Relaxed structures: MoP

In MoP, a fraction x of the Mo atoms was replaced by V. Every composition used one cell of 6 atoms with 3 of these sites, and the atoms and the lattice relaxed.

MoP (P-6m2), relaxed in rMS-RPBEl (VASP):
{"group": "P-6m2", "cell": {"a": 3.224, "c": 3.189}, "sites": [["Mo", "1a", 0, 0, 0], ["P", "1d", "1/3", "2/3", 0.5]]}

VMo2P3 (R32), relaxed in PBEsol (VASP):
{"group": "R32", "cell": {"a": 5.494, "c": 9.482}, "sites": [["Mo", "6c", 0, 0, 0.3348], ["P", "9e", 0, 0.3407, 0.5], ["V", "3a", 0, 0, 0]]}

VMo2P3 (R32), relaxed in LDA (ABINIT):
{"group": "R32", "cell": {"a": 5.463, "c": 9.419}, "sites": [["Mo", "6c", 0, 0, 0.3348], ["P", "9e", 0, 0.3411, 0.5], ["V", "3a", 0, 0, 0]]}

VMo2P3 (R32), relaxed in rMS-RPBEl (VASP):
{"group": "R32", "cell": {"a": 5.52, "c": 9.545}, "sites": [["Mo", "6c", 0, 0, 0.3349], ["P", "9e", 0, 0.3406, 0.5], ["V", "3a", 0, 0, 0]]}

V2MoP3 (R32), relaxed in PBEsol (VASP):
{"group": "R32", "cell": {"a": 5.426, "c": 9.433}, "sites": [["Mo", "3b", 0, 0, 0.5], ["P", "9d", 0, 0.325, 0], ["V", "6c", 0, 0, 0.1686]]}

V2MoP3 (R32), relaxed in LDA (ABINIT):
{"group": "R32", "cell": {"a": 5.39, "c": 9.366}, "sites": [["Mo", "3b", 0, 0, 0.5], ["P", "9d", 0, 0.3246, 0], ["V", "6c", 0, 0, 0.1686]]}

V2MoP3 (R32), relaxed in rMS-RPBEl (VASP):
{"group": "R32", "cell": {"a": 5.462, "c": 9.505}, "sites": [["Mo", "3b", 0, 0, 0.5], ["P", "9d", 0, 0.3257, 0], ["V", "6c", 0, 0, 0.1683]]}

VP (P-6m2), relaxed in r2SCAN (VASP):
{"group": "P-6m2", "cell": {"a": 3.121, "c": 3.141}, "sites": [["P", "1d", "1/3", "2/3", 0.5], ["V", "1a", 0, 0, 0]]}

VP (P-6m2), relaxed in PBEsol (VASP):
{"group": "P-6m2", "cell": {"a": 3.077, "c": 3.149}, "sites": [["P", "1d", "1/3", "2/3", 0.5], ["V", "1a", 0, 0, 0]]}

VP (P-6m2), relaxed in LDA (ABINIT):
{"group": "P-6m2", "cell": {"a": 3.055, "c": 3.121}, "sites": [["P", "1d", "1/3", "2/3", 0.5], ["V", "1a", 0, 0, 0]]}

VP (P-6m2), relaxed in rMS-RPBEl (VASP):
{"group": "P-6m2", "cell": {"a": 3.104, "c": 3.172}, "sites": [["P", "1d", "1/3", "2/3", 0.5], ["V", "1a", 0, 0, 0]]}
